Crystal record: Ga3InNAs3 (Amm2)

This crystal was built from Ga3AlNAs3 (Amm2; itself made from GaAs by substitution) by replacing Al by In.

Method
r2SCAN: meta-GGA DFT, gave the structure
PBEsol: plane-wave DFT, relaxed for itself
PET-MAD-S 1.6: machine-learned potential, relaxed for itself

Computing times, on virtual CPUs of a shared AMD EPYC server
Method | k-points | One run
r2SCAN | 10×6×6 | 3 min on 1 CPU
PBEsol | 10×6×6 | 1.7 min on 1 CPU
r2SCAN+SOC | 10×6×6 | 6 min on 2 CPUs
HSE06 | 10×6×6 | 4.5 min on 12 CPUs
PET-MAD-S 1.6 | n/a | under 1 s on 1 CPU
One run is the wall time to compute the 8-atom cell from scratch, at fixed geometry with those k-points, plus any analysis of its bands, orbitals and charges, which differs between methods.

A machine-learned potential finds that this structure, once disturbed, distorts and gains at least 21 meV per atom. The hardness isn't simulated, but is estimated as 0.151 times the shear modulus, by Teter's empirical rule. In tests on known covalent crystals, that was typically within 20% of the measured hardness, and at times 50% off. It leaves out the hardening of real samples by alloying, dopants and other defects. The density of states is a broadened average over interpolated bands, and can be 20% or more from the value at the Fermi level itself.

Structure
The crystal is orthorhombic (Amm2). Its primitive cell in POSCAR format:
Ga3InNAs3
1.0
3.8935 0 0
0 3.9108 5.5167
0 -3.9108 5.5167
N In Ga As
1 1 3 3
Direct
0 0.6286 0.6286
0.5 0.9986 0.9986
0 0.5223 0.9499
0 0.9499 0.5223
0.5 0.524 0.524
0 0.1426 0.1426
0.5 0.1281 0.6058
0.5 0.6058 0.1281

Stability
At 0 K, r2SCAN finds no imaginary vibration at the zone centre, though PET-MAD-S 1.6 finds it unstable, with imaginary vibration at the zone centre (down to 75i cm⁻¹).

Properties
Property | r2SCAN | PBEsol | PET-MAD-S 1.6
Formation energy (eV/atom) | −0.127 | −0.032 | −0.128
Volume per atom (Å³) | 21.00 | 20.78 | 21.08
Bulk modulus (GPa) | n/a | 70 | n/a
Vickers hardness estimate (GPa) | n/a | 3.3 | n/a
Density of states at E_F (states/eV per atom) | 0.18 | 0.23 | n/a
Shear modulus (GPa) | n/a | 22 | n/a

It has no band gap in r2SCAN. It has none in HSE06 either.